Relaxed structures from a DFT study of interstitial O in Si3N4 (P63/m)

They can include metastable forms and reference structures, such as a clean host or a free molecule. Learned potentials proposed many of the starting structures, and made any amorphous part.

A periodic cell (N48OSi36, charge -2), relaxed in r2SCAN:
85
Lattice="3.8028 -6.5866 5.8122 -7.6055 0 5.8122 -3.8028 -6.5866 -5.8122" pbc="T T T"
N -2.76 -8.744 -2.185
N -6.114 -6.418 -2.216
N -2.406 -4.606 -2.184
Si -6.13 -5.508 -0.754
N -1.36 -1.969 -0.763
N -1.026 -10.966 -0.736
Si -3.566 -9.252 -0.728
N -5.169 -8.574 -0.72
N -1.433 -6.79 -0.73
N -9.004 -6.725 -0.743
Si -1.548 -5.062 -0.732
N -4.766 -4.434 -0.742
Si -0.202 -10.474 0.721
N -7.603 -8.773 0.72
N -2.754 -8.77 0.73
N 0.038 -8.765 0.705
Si -8.987 -7.694 0.685
Si -1.336 -7.729 0.724
N -6.135 -6.401 0.706
N -2.406 -4.608 0.725
Si -3.994 -3.924 0.72
N -3.789 -2.203 0.701
Si -2.193 -1.522 0.697
Si -5.999 -8.118 0.765
Si -6.281 -5.414 2.133
N -7.643 -4.346 2.09
Si -2.406 -12.021 2.174
Si -5.408 -11.674 2.163
N -3.805 -10.995 2.173
N -1.03 -10.964 2.179
Si -3.577 -9.27 2.183
N -5.134 -8.536 2.213
N -9.023 -6.798 2.168
N -1.447 -6.785 2.191
Si 1.333 -5.404 2.194
Si -9.212 -5.083 2.164
Si -1.594 -5.056 2.185
N -4.833 -4.414 2.163
N -0.024 -4.347 2.233
Si -7.395 -2.645 2.153
Si 0.228 -2.649 2.173
N -1.373 -1.979 2.157
N -6.462 -6.357 3.5
N -6.287 -11.286 3.57
Si -7.808 -10.478 3.613
Si -0.183 -10.488 3.619
N -7.548 -8.77 3.65
N -2.773 -8.783 3.647
N 0.015 -8.768 3.613
Si 1.611 -8.073 3.586
Si -8.924 -7.733 3.624
Si -1.385 -7.742 3.629
N 1.403 -6.355 3.648
N -2.443 -4.606 3.632
Si -4.043 -3.91 3.632
N -6.571 -2.174 3.613
N -3.807 -2.193 3.625
Si -2.202 -1.553 3.623
Si -5.184 -1.112 3.65
Si -5.894 -8.069 3.759
N -3.671 -11.091 5.047
Si -5.378 -11.391 5.075
Si -3.562 -9.39 5.077
N -5.314 -9.341 5.094
O -5.048 -7.158 5.059
N -1.394 -6.786 5.077
Si -6.16 -5.592 5.069
Si 1.393 -5.414 5.089
Si -1.596 -5.059 5.079
N -7.571 -4.41 5.076
N -4.844 -4.405 5.077
N 0.001 -4.385 5.098
Si -7.372 -2.71 5.066
Si -5.914 -8.075 6.401
N -2.774 -8.767 6.502
Si -1.373 -7.752 6.52
N 1.431 -6.379 6.53
N -2.442 -4.618 6.525
Si -4.038 -3.903 6.524
N -6.58 -2.164 6.521
N -6.303 -11.299 6.571
N -6.437 -6.362 6.642
N -5.135 -8.47 7.947
N -1.385 -6.806 7.963
N -4.852 -4.389 7.98

A periodic cell (N48OSi36, charge -1, atomic moments summing to 0.8 μB), relaxed in r2SCAN:
85
Lattice="3.8028 -6.5866 5.8122 -7.6055 0 5.8122 -3.8028 -6.5866 -5.8122" pbc="T T T"
N -2.797 -8.739 -2.161
N -6.196 -6.367 -2.16
N -2.426 -4.616 -2.166
N -1.053 -11.027 -0.722
Si -3.595 -9.246 -0.714
N -5.17 -8.523 -0.717
N -9.029 -6.752 -0.732
N -1.398 -6.789 -0.717
Si -6.216 -5.414 -0.709
Si -1.579 -5.065 -0.714
N -4.805 -4.418 -0.719
N -1.388 -1.964 -0.714
Si -0.224 -10.496 0.709
N -2.786 -8.751 0.739
N -0.005 -8.777 0.738
N -7.586 -8.693 0.658
Si -5.994 -8.059 0.732
Si -8.997 -7.699 0.724
Si -1.383 -7.733 0.739
N -6.182 -6.345 0.746
N -2.405 -4.603 0.743
Si -3.998 -3.911 0.729
N -3.812 -2.189 0.732
Si -2.212 -1.521 0.748
Si -2.428 -12.01 2.196
Si -5.398 -11.626 2.19
N -3.797 -10.961 2.188
N -1.015 -11.006 2.178
Si -3.596 -9.243 2.194
N -5.178 -8.533 2.185
N -9.004 -6.785 2.195
N -1.437 -6.79 2.188
Si -6.224 -5.416 2.205
Si -9.197 -5.06 2.192
Si -1.536 -5.058 2.195
N -7.608 -4.374 2.202
N -4.816 -4.401 2.177
N 0.059 -4.42 2.209
Si 0.238 -2.706 2.191
Si -7.415 -2.65 2.202
N -1.366 -1.983 2.191
N -6.15 -11.093 3.646
Si -7.841 -10.653 3.571
Si -0.213 -10.512 3.633
N -2.789 -8.75 3.648
N -0.031 -8.806 3.648
Si -6.042 -8.132 3.65
Si -8.965 -7.768 3.646
Si -1.379 -7.724 3.647
N -2.416 -4.594 3.633
Si -4.002 -3.893 3.613
N -6.59 -2.157 3.645
N -3.802 -2.173 3.619
Si -2.202 -1.507 3.637
Si -5.19 -1.129 3.637
N -7.611 -8.829 3.656
Si 1.542 -8.102 3.665
N -6.202 -6.382 3.651
N 1.139 -6.427 3.722
Si -5.381 -11.61 5.09
N -3.783 -10.958 5.113
Si -3.594 -9.239 5.103
N -5.178 -8.55 5.105
N -1.462 -6.78 5.11
Si -6.213 -5.422 5.109
Si 1.321 -5.445 5.12
Si -1.615 -5.051 5.102
N -7.597 -4.375 5.098
N -4.818 -4.378 5.054
N -0.03 -4.367 5.137
Si -7.401 -2.654 5.097
N -6.231 -11.191 6.548
Si -4.009 -3.805 6.472
N -6.6 -2.128 6.539
N -2.795 -8.748 6.564
Si -6.016 -8.092 6.556
Si -1.393 -7.728 6.557
N -6.163 -6.371 6.551
N 1.382 -6.387 6.577
N -2.457 -4.576 6.555
N -4.996 -3.999 7.865
N -5.208 -8.554 8.025
N -1.404 -6.766 7.999
Si -6.046 -5.478 8.066
O -4.369 -5.777 8.594

A periodic cell (N96OSi72, charge -1, atomic moments summing to 0.8 μB), relaxed in r2SCAN:
169
Lattice="0 13.1731 0 11.4083 6.5866 0 -3.8028 6.5866 -11.6244" pbc="T T T"
N -2.43 8.551 -10.896
N 1.006 10.997 -10.901
N 3.801 10.974 -10.895
Si 5.395 11.65 -10.893
Si -2.214 11.651 -10.9
Si 2.415 12.008 -10.898
N -2.367 13.379 -10.892
N 5.213 13.371 -10.886
N 1.365 15.129 -10.894
Si 7.393 15.841 -10.895
Si -0.212 15.85 -10.898
N -2.785 17.597 -10.892
N -0.003 17.568 -10.895
N 4.826 17.585 -10.905
N 7.612 17.551 -10.868
Si 1.593 18.236 -10.903
Si -1.381 18.612 -10.901
Si 6.247 18.607 -10.901
N 1.414 19.963 -10.902
N 5.186 21.745 -10.889
Si 3.596 22.429 -10.901
Si 4.019 17.089 -9.45
N -1.406 6.382 -9.446
Si -1.591 8.105 -9.448
N 0.002 8.778 -9.444
N 2.787 8.76 -9.446
Si 0.207 10.496 -9.446
N -1.374 11.2 -9.442
N 6.232 11.2 -9.438
N 2.393 12.963 -9.446
Si -2.415 14.326 -9.446
Si 5.184 14.326 -9.439
Si 2.211 14.69 -9.446
N 6.588 15.339 -9.437
N -1.019 15.355 -9.442
N 3.803 15.369 -9.44
N 2.43 17.788 -9.447
N 6.197 19.549 -9.433
Si 1.385 20.912 -9.449
Si 6.016 21.272 -9.441
N 7.609 21.952 -9.443
Si 7.817 23.669 -9.443
Si -1.379 5.431 -7.995
N -2.426 8.553 -7.994
Si 3.595 9.26 -7.993
N 1.018 10.996 -7.993
N 3.804 10.977 -7.993
Si -2.211 11.65 -7.992
Si 5.397 11.652 -7.986
Si 2.422 12.015 -7.992
N -2.393 13.375 -7.993
N 5.211 13.376 -7.985
N 1.376 15.139 -7.992
Si -0.208 15.847 -7.991
Si 7.397 15.843 -7.989
N 0.002 17.563 -8
N 4.822 17.581 -7.989
N 7.606 17.56 -7.981
Si 1.593 18.238 -7.995
Si 6.225 18.601 -7.987
N 1.417 19.964 -7.996
N 5.178 21.726 -7.989
N 8.624 24.172 -7.99
N -1.405 6.377 -6.55
Si 1.39 7.74 -6.54
Si -1.59 8.1 -6.541
N 0.004 8.778 -6.542
N 2.784 8.77 -6.543
Si 0.211 10.496 -6.538
Si 7.823 10.504 -6.529
N -1.374 11.2 -6.54
N 6.233 11.202 -6.535
N 2.396 12.967 -6.543
Si 5.185 14.325 -6.531
Si 2.211 14.691 -6.537
N -1.018 15.341 -6.544
N 6.589 15.343 -6.536
N 3.803 15.365 -6.538
Si 4.01 17.082 -6.538
N 2.428 17.787 -6.543
N 6.195 19.55 -6.533
Si 8.987 20.913 -6.541
Si 6.014 21.276 -6.535
N 7.606 21.957 -6.541
N 0.008 4.376 -5.114
Si 1.589 5.066 -5.085
Si -1.355 5.436 -5.082
N 1.439 6.794 -5.094
N 5.167 8.543 -5.088
Si 3.59 9.264 -5.085
N 1.017 11.012 -5.091
N 3.8 10.981 -5.09
N 8.63 11.003 -5.075
Si 5.396 11.648 -5.078
Si 2.422 12.025 -5.085
N 5.214 13.375 -5.08
N 1.373 15.135 -5.089
N 8.987 15.157 -5.093
Si -0.212 15.841 -5.086
Si 7.399 15.842 -5.082
N 4.808 17.584 -5.083
N 7.603 17.561 -5.084
Si 9.196 18.236 -5.087
Si 6.217 18.595 -5.082
N 9.016 19.958 -5.093
N 7.59 8.745 -3.666
N 10.152 13.007 -3.694
Si 9.847 14.701 -3.65
N -1.02 2.164 -3.642
N 2.399 4.612 -3.623
N 6.184 6.362 -3.629
Si 1.383 7.741 -3.633
Si 6.002 8.086 -3.634
N 0.022 8.808 -3.643
N 2.786 8.773 -3.634
Si 0.217 10.515 -3.632
Si 7.805 10.461 -3.636
N 6.214 11.16 -3.635
N 2.389 12.975 -3.633
Si 5.182 14.329 -3.626
Si 2.196 14.703 -3.623
N 6.589 15.347 -3.631
N 3.795 15.372 -3.633
Si 3.987 17.091 -3.627
N 10.035 17.797 -3.633
Si 8.989 20.907 -3.636
Si -0.256 2.75 -2.179
N -0.099 4.457 -2.179
Si 1.504 5.072 -2.18
Si 6.216 5.41 -2.179
N 1.437 6.81 -2.179
N 5.171 8.536 -2.179
Si 3.596 9.265 -2.179
N 8.682 10.737 -2.177
N 1.021 11.018 -2.179
N 3.811 10.982 -2.179
Si 5.415 11.659 -2.178
Si 2.434 12.026 -2.179
Si 9.752 12.17 -2.181
O 8.124 12.834 -2.205
N 5.172 13.379 -2.179
N 1.348 15.174 -2.18
N 9.035 15.183 -2.179
Si 7.416 15.822 -2.18
N 4.806 17.581 -2.179
N 7.605 17.551 -2.178
Si 9.194 18.236 -2.178
N 9.007 19.96 -2.178
Si 3.986 3.918 -0.732
N 2.399 4.612 -0.737
N 6.183 6.36 -0.727
Si 1.385 7.742 -0.727
Si 8.989 7.732 -0.72
Si 6.002 8.084 -0.724
N 7.589 8.742 -0.691
N 10.388 8.75 -0.715
N 0.021 8.806 -0.716
N 2.787 8.773 -0.724
Si 0.217 10.514 -0.726
Si 7.806 10.457 -0.719
N 6.218 11.163 -0.721
N 2.389 12.976 -0.728
N 10.133 13.005 -0.665
Si 5.182 14.329 -0.732
Si 2.196 14.704 -0.737
Si 9.846 14.7 -0.709
N 6.591 15.346 -0.728
N 3.795 15.372 -0.726
N 10.035 17.797 -0.723

A periodic cell (N48OSi36, charge +1, atomic moments summing to 0.7 μB), relaxed in r2SCAN:
85
Lattice="3.8028 -6.5866 5.8122 -7.6055 0 5.8122 -3.8028 -6.5866 -5.8122" pbc="T T T"
N -2.804 -8.746 -2.162
N -6.19 -6.391 -2.196
N -2.375 -4.557 -2.212
Si -3.682 -9.24 -0.751
N -5.266 -8.592 -0.764
N -4.781 -4.416 -0.753
N -0.981 -11.081 -0.725
N -8.947 -6.836 -0.743
N -1.48 -6.721 -0.734
Si -6.171 -5.456 -0.74
Si -1.575 -4.982 -0.742
N -1.36 -1.957 -0.742
N 0.4 -9.1 0.635
Si -0.09 -10.823 0.707
N -3.087 -8.561 0.71
Si -6.026 -8.126 0.723
Si -8.967 -7.75 0.735
N -6.15 -6.399 0.719
N -2.408 -4.564 0.721
Si -4.008 -3.894 0.714
N -3.794 -2.184 0.693
Si -2.204 -1.517 0.709
N -7.61 -8.802 0.754
Si -1.829 -7.437 0.755
O -0.765 -8.669 1.055
Si -2.411 -12.026 2.172
Si -5.377 -11.655 2.175
N -0.944 -11.088 2.165
N -3.781 -10.97 2.16
Si -3.657 -9.252 2.187
N -5.252 -8.603 2.211
N -8.95 -6.837 2.222
N -1.571 -6.663 2.237
Si -6.182 -5.454 2.171
Si 1.377 -5.414 2.188
Si -9.118 -5.124 2.203
Si -1.598 -4.949 2.213
N -7.557 -4.408 2.178
N -4.791 -4.428 2.172
N 0.017 -4.358 2.18
Si -7.332 -2.702 2.18
Si 0.217 -2.64 2.176
N -1.38 -1.974 2.162
N -6.189 -11.213 3.649
Si -0.178 -10.487 3.605
N -2.743 -8.791 3.589
N 0.015 -8.757 3.569
Si 1.61 -8.091 3.623
Si -1.383 -7.714 3.611
N -6.197 -6.386 3.64
N 1.378 -6.375 3.623
Si -4.016 -3.904 3.637
N -6.562 -2.185 3.633
N -3.821 -2.202 3.582
Si -2.245 -1.529 3.601
Si -5.172 -1.164 3.612
Si -7.783 -10.532 3.651
Si -6.017 -8.107 3.656
Si -8.995 -7.757 3.677
N -2.412 -4.527 3.668
N -7.607 -8.8 3.78
Si -5.304 -11.716 5.059
N -3.745 -10.996 5.071
Si -3.511 -9.291 5.06
N -5.061 -8.519 5.051
N -1.415 -6.781 5.074
Si -6.221 -5.418 5.077
Si 1.362 -5.437 5.083
Si -1.593 -5.052 5.094
N -7.582 -4.366 5.093
N -4.812 -4.42 5.093
N 0.006 -4.374 5.097
Si -7.376 -2.648 5.085
N -6.126 -11.415 6.533
N -2.738 -8.789 6.53
Si -5.768 -8.032 6.515
Si -1.364 -7.728 6.526
N -6.212 -6.386 6.539
N 1.399 -6.383 6.53
Si -4.003 -3.923 6.548
N -6.586 -2.143 6.541
N -2.421 -4.62 6.55
N -5.09 -8.514 8.002
N -1.403 -6.789 7.983
N -4.805 -4.42 8.009

A periodic cell (N48OSi36, charge -2), relaxed in r2SCAN:
85
Lattice="3.8028 -6.5866 5.8122 -7.6055 0 5.8122 -3.8028 -6.5866 -5.8122" pbc="T T T"
N -2.78 -8.776 -2.168
N -6.199 -6.372 -2.21
N -2.403 -4.614 -2.172
Si -4.009 -3.936 -2.141
N -1.015 -11.01 -0.715
Si -3.59 -9.272 -0.717
N -5.161 -8.55 -0.722
N -9.067 -6.778 -0.716
N -1.4 -6.785 -0.719
Si -6.271 -5.449 -0.741
Si -1.556 -5.043 -0.717
N -4.846 -4.451 -0.724
N -1.379 -1.985 -0.719
N -6.499 -6.433 0.647
Si -0.2 -10.502 0.744
N -7.618 -8.815 0.749
N -2.763 -8.783 0.728
N 0.007 -8.783 0.731
Si -6.045 -8.09 0.706
Si -8.969 -7.734 0.736
Si -1.376 -7.735 0.734
N -2.315 -4.513 0.72
N -3.808 -2.285 0.719
Si -2.257 -1.592 0.73
Si -4.053 -4.227 0.863
O -4.31 -5.864 1.462
Si -5.924 -5.491 2.096
Si -2.416 -12.025 2.159
Si -5.385 -11.669 2.175
N -3.798 -10.975 2.163
N -1.008 -11.012 2.189
Si -3.606 -9.248 2.17
N -5.209 -8.583 2.159
N -9.055 -6.803 2.194
N -1.375 -6.79 2.188
Si 1.385 -5.45 2.177
Si -9.134 -5.063 2.187
Si -1.596 -5.063 2.177
N -7.54 -4.462 2.162
N 0.015 -4.402 2.204
Si -7.295 -2.768 2.188
Si 0.212 -2.68 2.185
N -1.366 -1.967 2.192
N -5.088 -3.919 2.324
N -6.236 -11.207 3.626
Si -7.818 -10.501 3.641
N -7.611 -8.782 3.642
N 0.009 -8.802 3.624
N -2.791 -8.75 3.62
Si -6.01 -8.105 3.624
Si 1.616 -8.142 3.622
Si -1.366 -7.754 3.631
Si -8.993 -7.736 3.64
N -6.12 -6.391 3.618
N 1.423 -6.404 3.629
N -2.463 -4.603 3.626
Si -2.19 -1.496 3.64
Si -5.201 -1.135 3.646
Si -4.047 -3.809 3.662
N -6.629 -2.098 3.667
N -3.778 -2.113 3.731
N -3.822 -10.96 5.04
Si -5.401 -11.644 5.091
Si -3.595 -9.253 5.08
N -5.19 -8.58 5.077
N -1.397 -6.807 5.083
Si 1.381 -5.457 5.086
Si -6.191 -5.435 5.054
Si -1.611 -5.083 5.075
N -7.564 -4.388 5.074
N -4.808 -4.397 5.114
N -0.006 -4.407 5.081
Si -7.394 -2.661 5.094
N -2.812 -8.727 6.515
Si -5.987 -8.127 6.549
Si -1.343 -7.808 6.537
N -6.17 -6.391 6.527
N 1.406 -6.413 6.532
N -2.427 -4.635 6.541
N -6.221 -11.198 6.551
Si -4.01 -3.93 6.559
N -6.582 -2.177 6.552
N -5.147 -8.604 7.989
N -1.395 -6.804 7.984
N -4.819 -4.43 8.007

A periodic cell (N48OSi36, charge +2), relaxed in HSE06:
85
Lattice="3.8028 -6.5866 5.8122 -7.6055 0 5.8122 -3.8028 -6.5866 -5.8122" pbc="T T T"
N -6.221 -6.398 -2.162
N -2.428 -4.613 -2.158
N -2.77 -8.774 -2.148
Si -1.438 -7.696 -2.098
N -1.382 -1.958 -0.761
N -1.026 -11.097 -0.719
Si -3.668 -9.285 -0.735
N -5.234 -8.579 -0.737
N -9.001 -6.804 -0.694
N -1.455 -6.756 -0.669
Si -6.218 -5.446 -0.721
Si -1.597 -5.004 -0.696
N -4.824 -4.41 -0.72
Si -0.252 -10.717 0.748
O -0.531 -8.934 0.683
N -2.977 -8.704 0.734
Si -6.023 -8.098 0.727
N -6.188 -6.38 0.738
Si -4.024 -3.902 0.737
N -3.784 -2.2 0.709
Si -2.202 -1.532 0.712
N -7.605 -8.781 0.844
Si -8.988 -7.748 0.761
Si -1.701 -7.617 0.769
N -2.434 -4.6 0.753
Si -2.458 -12.061 2.196
Si -5.4 -11.678 2.187
N -1.026 -11.077 2.208
N -3.818 -11.001 2.184
Si -3.626 -9.305 2.203
N -5.203 -8.567 2.193
N -8.97 -6.821 2.245
N -1.448 -6.767 2.201
Si -6.226 -5.402 2.168
Si 1.382 -5.398 2.202
Si -9.185 -5.082 2.228
Si -1.596 -5.022 2.207
N -7.616 -4.387 2.185
N -4.823 -4.404 2.189
N 0.004 -4.374 2.196
Si -7.373 -2.683 2.163
Si 0.209 -2.658 2.184
N -1.375 -1.968 2.181
N 0.024 -8.795 3.539
Si -0.218 -10.509 3.639
N -2.677 -8.855 3.572
Si 1.603 -8.108 3.576
Si -5.829 -7.974 3.633
Si -1.349 -7.754 3.628
N 1.387 -6.391 3.612
N -6.215 -6.325 3.639
Si -4.021 -3.903 3.643
N -6.607 -2.156 3.626
N -3.825 -2.196 3.641
Si -2.242 -1.53 3.622
Si -5.193 -1.154 3.646
N -6.2 -11.217 3.666
Si -7.782 -10.6 3.694
N -2.44 -4.608 3.653
N -7.495 -8.768 4.109
N -4.837 -8.315 4.978
Si -5.365 -11.672 5.121
N -3.793 -10.976 5.105
Si -3.432 -9.294 5.06
N -1.406 -6.811 5.081
Si 1.326 -5.477 5.085
Si -6.228 -5.36 5.09
Si -1.618 -5.087 5.097
N -7.613 -4.358 5.1
N -4.821 -4.373 5.11
N -0.023 -4.408 5.092
Si -7.401 -2.64 5.083
N -7.086 -8.843 5.547
Si -5.713 -7.945 6.379
Si -1.348 -7.745 6.549
N 1.382 -6.4 6.543
N -6.172 -6.322 6.541
N -6.596 -2.156 6.548
N -6.239 -11.259 6.587
N -2.71 -8.808 6.551
N -2.441 -4.636 6.558
Si -4.004 -3.907 6.567
N -5.177 -8.541 7.893
N -1.408 -6.801 8.002
N -4.808 -4.364 8.047

A periodic cell (N48OSi36, charge +1, net moment 1 μB), relaxed in HSE06:
85
Lattice="3.8028 -6.5866 5.8122 -7.6055 0 5.8122 -3.8028 -6.5866 -5.8122" pbc="T T T"
N -2.789 -8.764 -2.176
N -2.397 -4.532 -2.216
N -6.313 -6.44 -2.134
N -1.526 -6.69 -0.788
Si -1.599 -4.968 -0.753
N -1.009 -11.148 -0.724
Si -3.617 -9.261 -0.739
N -5.199 -8.571 -0.725
N -8.995 -6.823 -0.745
Si -6.233 -5.463 -0.716
N -4.82 -4.453 -0.726
N -1.395 -1.964 -0.744
N 0.033 -8.335 0.595
N -2.817 -8.711 0.708
Si -6.02 -8.114 0.733
Si -8.982 -7.74 0.724
Si -1.585 -7.524 0.682
N -6.202 -6.394 0.74
N -2.421 -4.571 0.724
Si -4.032 -3.92 0.723
N -3.828 -2.21 0.711
Si -2.238 -1.55 0.719
Si -0.233 -11.022 0.782
N -7.608 -8.782 0.756
O -0.277 -9.426 1.215
Si -2.508 -12.119 2.216
Si -5.406 -11.651 2.173
N -3.807 -10.981 2.169
Si -3.605 -9.267 2.171
N -5.194 -8.564 2.194
N -8.987 -6.807 2.19
N -1.473 -6.744 2.191
Si -6.221 -5.439 2.179
Si 1.388 -5.378 2.201
Si -9.158 -5.087 2.189
Si -1.594 -5.005 2.187
N -7.593 -4.387 2.173
N -4.819 -4.43 2.178
N 0.001 -4.362 2.179
Si -7.391 -2.676 2.172
Si 0.204 -2.646 2.174
N -1.388 -1.966 2.176
N -0.983 -11.349 2.271
N -6.217 -11.2 3.64
Si -0.226 -10.548 3.627
N -2.77 -8.794 3.609
N -0.036 -8.807 3.625
Si -6.016 -8.091 3.644
Si 1.556 -8.125 3.615
Si -9.006 -7.731 3.64
Si -1.396 -7.741 3.625
N -6.212 -6.368 3.647
N 1.343 -6.4 3.604
N -2.428 -4.588 3.638
Si -4.018 -3.911 3.623
N -6.599 -2.156 3.617
N -3.82 -2.214 3.606
Si -2.239 -1.553 3.637
Si -5.178 -1.162 3.611
Si -7.803 -10.515 3.675
N -7.616 -8.782 3.767
Si -5.356 -11.7 5.058
N -3.793 -10.986 5.087
Si -3.559 -9.282 5.071
N -5.123 -8.52 5.069
N -1.426 -6.787 5.072
Si 1.313 -5.483 5.074
Si -6.216 -5.363 5.065
Si -1.61 -5.06 5.086
N -4.816 -4.37 5.08
N -0.013 -4.388 5.089
N -7.602 -4.349 5.08
Si -7.4 -2.633 5.075
N -6.192 -11.348 6.521
N -2.787 -8.762 6.531
Si -5.812 -7.921 6.501
Si -1.386 -7.736 6.526
N 1.336 -6.419 6.531
N -6.094 -6.257 6.534
N -2.443 -4.62 6.541
N -6.601 -2.142 6.533
Si -4.018 -3.903 6.551
N -5.186 -8.536 7.963
N -1.41 -6.788 7.977
N -4.813 -4.372 8.03

A periodic cell (N48OSi36), relaxed in HSE06:
85
Lattice="3.8028 -6.5866 5.8122 -7.6055 0 5.8122 -3.8028 -6.5866 -5.8122" pbc="T T T"
N -2.887 -8.775 -2.178
Si -1.442 -7.595 -2.179
O -3.214 -7.313 -2.179
N -6.225 -6.379 -2.181
N -2.418 -4.614 -2.179
N -1.05 -10.967 -0.728
Si -3.661 -9.294 -0.655
N -5.222 -8.588 -0.714
N -9.025 -6.775 -0.738
N -1.27 -6.742 -0.668
Si -6.235 -5.425 -0.73
Si -1.58 -5.038 -0.711
N -4.833 -4.404 -0.732
N -1.389 -1.959 -0.729
Si -0.226 -10.491 0.731
N -7.621 -8.778 0.715
N -0.009 -8.782 0.743
N -2.805 -8.736 0.733
Si -6.039 -8.095 0.734
Si -8.976 -7.716 0.72
Si -1.371 -7.729 0.734
N -6.188 -6.371 0.721
N -2.443 -4.607 0.731
Si -4.031 -3.905 0.724
N -3.826 -2.187 0.718
Si -2.238 -1.516 0.719
N -8.875 -6.739 2.127
Si 0.144 -2.707 2.109
Si -2.437 -12.011 2.184
Si -5.414 -11.635 2.181
N -3.818 -10.961 2.177
N -1.032 -10.994 2.182
Si -3.616 -9.241 2.195
N -5.211 -8.553 2.188
N -1.423 -6.794 2.193
Si -6.239 -5.421 2.176
Si 1.38 -5.434 2.179
Si -1.618 -5.076 2.184
Si -9.186 -5.038 2.165
N -7.602 -4.357 2.176
N -4.835 -4.397 2.177
N -0.016 -4.407 2.175
Si -7.402 -2.649 2.178
N -1.42 -2.002 2.166
N -6.258 -11.174 3.631
Si -7.841 -10.451 3.634
Si -0.211 -10.506 3.632
N -0.011 -8.784 3.634
N -7.678 -8.733 3.635
N -2.805 -8.749 3.64
Si -6.066 -8.091 3.635
Si 1.577 -8.105 3.629
Si -1.392 -7.746 3.639
N -6.194 -6.361 3.632
N 1.403 -6.377 3.634
N -2.448 -4.618 3.635
Si -4.03 -3.899 3.63
N -3.816 -2.184 3.626
N -6.596 -2.141 3.626
Si -2.221 -1.515 3.632
Si -5.185 -1.135 3.626
Si -5.412 -11.637 5.08
N -3.817 -10.968 5.086
Si -3.618 -9.25 5.087
N -5.21 -8.558 5.079
N -1.422 -6.79 5.084
Si -6.237 -5.419 5.086
Si 1.374 -5.435 5.089
Si -1.622 -5.074 5.087
N -7.601 -4.352 5.095
N -4.836 -4.394 5.084
N -0.019 -4.407 5.094
Si -7.398 -2.641 5.073
N -6.248 -11.194 6.534
N -2.808 -8.735 6.534
Si -6.027 -8.1 6.537
Si -1.399 -7.729 6.538
N -6.179 -6.372 6.54
N 1.403 -6.376 6.542
N -2.453 -4.619 6.54
Si -4.033 -3.899 6.536
N -6.602 -2.138 6.539
N -5.191 -8.549 7.991
N -1.418 -6.773 7.987
N -4.854 -4.374 7.997

A periodic cell (N48OSi36, charge -1, net moment 1 μB), relaxed in HSE06:
85
Lattice="3.8028 -6.5866 5.8122 -7.6055 0 5.8122 -3.8028 -6.5866 -5.8122" pbc="T T T"
N -2.798 -8.783 -2.181
N -6.199 -6.378 -2.199
N -2.411 -4.625 -2.195
N -1.017 -11.026 -0.725
Si -3.602 -9.279 -0.729
N -5.183 -8.576 -0.737
N -9.06 -6.801 -0.734
N -1.443 -6.804 -0.724
Si -6.258 -5.447 -0.732
Si -1.599 -5.073 -0.73
N -4.827 -4.437 -0.725
N -1.372 -1.975 -0.733
Si -0.2 -10.518 0.727
N -7.639 -8.826 0.713
N -2.793 -8.782 0.723
N -0.007 -8.798 0.721
Si -6.058 -8.132 0.699
Si -8.996 -7.752 0.722
Si -1.392 -7.754 0.725
N -6.381 -6.439 0.652
N -2.42 -4.579 0.715
Si -4.015 -3.897 0.719
N -3.801 -2.177 0.689
Si -2.212 -1.522 0.715
O -4.337 -6.252 2.075
Si -2.429 -12.017 2.17
Si -5.404 -11.658 2.171
N -3.813 -10.979 2.165
N -1.016 -11.014 2.174
Si -3.622 -9.254 2.171
N -5.242 -8.614 2.169
N -9.055 -6.82 2.178
N -1.38 -6.803 2.172
Si -5.965 -5.598 2.158
Si 1.354 -5.456 2.176
Si -9.123 -5.082 2.175
Si -1.627 -5.082 2.172
N -7.519 -4.476 2.17
N -0.022 -4.41 2.183
N -4.894 -4.167 2.179
Si -7.36 -2.769 2.171
Si 0.198 -2.695 2.175
N -1.38 -1.97 2.172
N -6.246 -11.22 3.625
Si -7.834 -10.526 3.625
Si -0.205 -10.527 3.63
N -7.639 -8.816 3.635
N -2.797 -8.767 3.618
N -0.005 -8.805 3.624
Si -6.05 -8.134 3.641
Si 1.596 -8.137 3.619
Si -9.002 -7.753 3.63
Si -1.387 -7.755 3.618
N 1.403 -6.407 3.629
N -2.433 -4.592 3.63
Si -4.021 -3.881 3.635
N -6.594 -2.188 3.63
Si -2.211 -1.513 3.627
Si -5.204 -1.158 3.627
N -6.316 -6.435 3.674
N -3.802 -2.168 3.656
Si -5.404 -11.661 5.083
N -3.819 -10.977 5.051
Si -3.602 -9.268 5.073
N -5.195 -8.588 5.083
N -1.423 -6.799 5.069
Si -6.255 -5.461 5.074
Si 1.376 -5.45 5.079
Si -1.604 -5.074 5.072
N -7.616 -4.4 5.098
N -4.839 -4.439 5.069
N -0.006 -4.411 5.083
Si -7.397 -2.689 5.081
N -6.215 -11.21 6.546
N -2.796 -8.766 6.521
Si -6.01 -8.134 6.544
Si -1.395 -7.748 6.525
N -6.201 -6.405 6.541
N 1.408 -6.385 6.534
N -2.445 -4.638 6.528
Si -4.04 -3.948 6.528
N -6.598 -2.193 6.538
N -5.161 -8.607 7.988
N -1.421 -6.798 7.981
N -4.84 -4.445 7.987
